Relaxed structures from a DFT study of interstitial Ar in MgO (Fm-3m)

They can include metastable forms and reference structures, such as a clean host or a free molecule. Learned potentials proposed many of the starting structures, and made any amorphous part.

A periodic cell (ArMg39O39, charge +1, net moment 1 μB), relaxed in DD-RSH-CAM:
79
Lattice="-6.306 4.204 6.306 -6.306 -6.306 4.204 6.306 4.204 6.306" pbc="T T T"
Mg -2.002 -0.206 2.007
O -2.119 -2.147 2.132
O 0.071 -0.183 2.265
Mg -6.327 -6.277 4.235
Mg -4.109 -4.203 4.19
Mg -2.12 -2.091 4.238
O -4.164 -2.05 4.226
Mg -4.214 0.011 4.21
O -2.115 0.048 4.227
Mg -0.019 -0.041 4.246
O -0.055 2.097 4.24
O -4.279 2.1 4.274
Mg 2.113 2.092 4.274
Mg -2.112 2.083 4.592
O 4.034 4.035 6.242
O -4.169 -4.212 6.341
O -6.35 -2.119 6.329
Mg -4.207 -2.08 6.31
O -2.139 -2.1 6.333
Mg -6.301 0.025 6.312
O -4.237 0.001 6.329
O -0.043 -0.006 6.313
O -6.342 2.101 6.35
O 2.039 2.07 6.331
O -4.22 4.194 6.349
O -0.046 4.202 6.332
Mg 2.046 4.163 6.331
Mg -2.148 -0.038 6.353
Mg -4.281 2.106 6.371
O -2.135 2.099 6.445
Mg 0.003 2.106 6.365
Mg -2.137 4.226 6.373
Mg -6.068 -4.194 6.453
Mg 0.01 -0.008 8.321
Mg -2.15 -2.16 8.424
O -8.429 -2.123 8.442
Mg -6.342 -2.103 8.438
O -4.266 -2.115 8.405
Mg -8.427 0.008 8.432
O -6.34 -0.019 8.421
Mg -4.273 -0.029 8.393
O -2.141 -0.031 8.377
Mg -2.127 2.099 8.447
O -0.027 2.138 8.392
Mg 2.073 2.087 8.44
O -2.145 4.183 8.442
Mg -0.071 4.162 8.438
O 2.075 4.243 8.429
Mg -6.3 2.048 8.46
O -4.212 2.04 8.457
Mg -4.221 4.14 8.457
O 0.34 0.213 10.179
Mg -2.259 -0.019 10.278
O -8.423 -0.009 10.527
Mg -6.382 -0.018 10.503
Mg -4.253 2.092 10.548
Mg 0.003 2.108 10.514
Mg -2.13 4.22 10.496
O -0.035 4.194 10.532
O -2.136 6.275 10.52
O -4.255 -0.021 10.565
O -6.345 2.047 10.577
O -2.139 2.068 10.558
O -4.209 4.192 10.563
Mg -0.066 6.306 10.591
O -0.897 -0.549 11.413
Mg -8.456 -0.008 12.647
O -6.458 -0.02 12.645
Mg -4.604 -0.028 12.621
Mg -6.383 2.113 12.64
O -4.25 2.078 12.633
Mg -2.094 2.374 12.597
Mg -4.247 4.21 12.625
O -2.106 4.259 12.611
Mg -2.147 6.271 12.612
Ar -2.419 0.113 12.914
O -6.349 2.093 14.729
Mg -4.241 2.1 14.744
O -4.151 4.188 14.655

A periodic cell (ArMg39O39), relaxed in DD-RSH-CAM:
79
Lattice="-6.306 4.204 6.306 -6.306 -6.306 4.204 6.306 4.204 6.306" pbc="T T T"
O -2.125 -2.133 2.136
Mg -2.09 -0.18 2.106
O 0.223 -0.244 2.27
Mg -4.174 -4.206 4.165
O -4.177 -2.055 4.217
Mg -2.118 -2.104 4.241
Mg -4.229 0.015 4.225
O -2.116 0.033 4.233
Mg 0.018 -0.037 4.21
O -0.047 2.096 4.225
Mg 2.094 2.093 4.23
Mg -6.421 -6.202 4.341
O -4.309 2.081 4.307
Mg -2.05 2.031 4.585
O 4.035 3.988 6.086
Mg -6.136 -4.241 6.296
O -4.184 -4.204 6.32
O -6.353 -2.102 6.306
Mg -4.226 -2.092 6.304
O -2.139 -2.099 6.316
Mg -6.278 0.045 6.314
O -4.223 -0.003 6.326
O -0.048 0.015 6.309
O 2.04 2.074 6.322
O -4.2 4.198 6.337
O -0.025 4.203 6.329
Mg 2.084 4.168 6.288
Mg -2.134 -0.041 6.369
O -6.339 2.094 6.352
Mg -4.28 2.126 6.374
O -2.115 2.094 6.434
Mg 0.016 2.105 6.366
Mg -2.132 4.234 6.355
Mg -2.133 -2.164 8.373
Mg -6.338 -2.108 8.417
O -4.279 -2.115 8.371
Mg -8.428 0.025 8.442
O -6.325 -0.011 8.419
Mg -4.228 -0.033 8.417
O -2.118 -0.033 8.395
Mg 0.033 -0.014 8.378
Mg -6.28 2.048 8.449
Mg -2.114 2.072 8.444
O -0.013 2.127 8.401
Mg 2.077 2.085 8.426
Mg -4.173 4.136 8.441
O -2.126 4.175 8.425
Mg -0.069 4.155 8.429
O 2.075 4.229 8.425
O -8.403 -2.039 8.5
O -4.166 2.012 8.455
O 0.22 0.123 10.293
Mg -2.093 -0.075 10.351
O -8.435 0.008 10.532
Mg -6.381 -0.016 10.486
Mg -4.23 2.086 10.539
Mg 0.023 2.075 10.494
Mg -2.114 4.239 10.475
O -0.028 4.191 10.524
O -2.132 6.259 10.467
O -4.238 -0.027 10.555
O -6.342 2.043 10.569
O -2.11 2.083 10.55
O -4.174 4.198 10.563
Mg -0.063 6.331 10.592
O -1.284 -0.835 11.817
Mg -2.044 2.449 12.54
Mg -4.6 -0.078 12.556
Mg -8.456 -0.007 12.621
O -6.45 -0.028 12.623
Mg -6.365 2.129 12.631
O -4.308 2.161 12.607
Mg -4.256 4.223 12.617
O -2.094 4.299 12.61
Mg -2.134 6.284 12.589
Ar -2.557 0.412 13.051
O -6.335 2.094 14.703
O -4.163 4.202 14.662
Mg -4.249 2.1 14.751

A periodic cell (ArMg39O39, charge +4, net moment 2 μB), relaxed in HSE06:
79
Lattice="-6.306 4.204 6.306 -6.306 -6.306 4.204 6.306 4.204 6.306" pbc="T T T"
O -2.129 -2.187 2.141
Mg -2.143 -0.282 2.14
O -0.057 0.042 2.121
Mg -4.028 -4.228 4.218
O -4.258 -2.138 4.242
Mg -4.218 0.014 4.223
O -2.138 0.016 4.209
O -4.228 2.093 4.228
Mg -2.118 -2.129 4.255
Mg -0.045 -0.036 4.251
O -0.061 2.095 4.282
Mg 2.129 2.103 4.308
Mg -2.155 2.092 4.543
O -4.165 -4.212 6.327
O -6.379 -2.142 6.335
Mg -4.165 -2.101 6.324
O -2.135 -2.109 6.322
O -4.26 -0.024 6.313
Mg -2.153 -0.041 6.331
O -0.038 -0.013 6.288
Mg -6.333 0.078 6.31
Mg -6.331 4.045 6.325
O -4.228 4.18 6.349
O -6.343 2.083 6.357
Mg -4.252 2.079 6.367
O -2.141 2.085 6.429
Mg -0.011 2.092 6.376
O 2.068 2.102 6.358
Mg -2.125 4.197 6.385
O -0.045 4.178 6.364
Mg 2.039 4.174 6.364
Mg -6.032 -4.29 6.588
Mg -0.022 -0.049 8.242
O -8.431 -2.15 8.412
O -4.261 -2.12 8.428
Mg -2.128 -2.141 8.408
O -6.352 -0.067 8.388
Mg -8.432 -0.012 8.438
Mg -4.303 -0.037 8.369
O -2.131 -0.03 8.379
Mg 2.053 2.042 8.443
Mg -2.141 2.092 8.428
Mg -4.199 4.146 8.444
Mg -0.068 4.184 8.424
O 2.082 4.211 8.447
Mg -6.352 -2.128 8.542
O -0.039 2.05 8.47
Mg -6.325 2.054 8.457
O -4.245 2.057 8.464
O -2.135 4.171 8.466
O 0.326 -0.199 10.223
Mg -2.378 -0.05 10.257
O -8.394 -0.03 10.529
Mg -6.373 -0.023 10.524
O -6.356 2.081 10.525
Mg -4.308 2.097 10.548
Mg 0.018 2.288 10.464
O -4.233 4.194 10.537
O -0.041 4.234 10.537
Mg -2.148 4.265 10.515
O -2.122 -2.051 10.577
O -4.292 -0.02 10.565
O -2.128 2.061 10.592
O -2.139 6.317 10.564
Mg -0.062 6.303 10.553
O -0.531 0.313 11.06
O -6.433 -0.016 12.646
Mg -6.377 2.092 12.622
O -4.232 2.059 12.629
Mg -4.258 4.219 12.621
O -2.13 4.263 12.618
Mg -2.152 6.287 12.639
Mg -8.432 -0.014 12.663
Mg -4.548 -0.017 12.66
Ar -2.216 -0.011 12.73
Mg -2.212 2.374 12.672
O -6.345 2.073 14.729
Mg -4.245 2.079 14.745
O -4.213 4.166 14.708
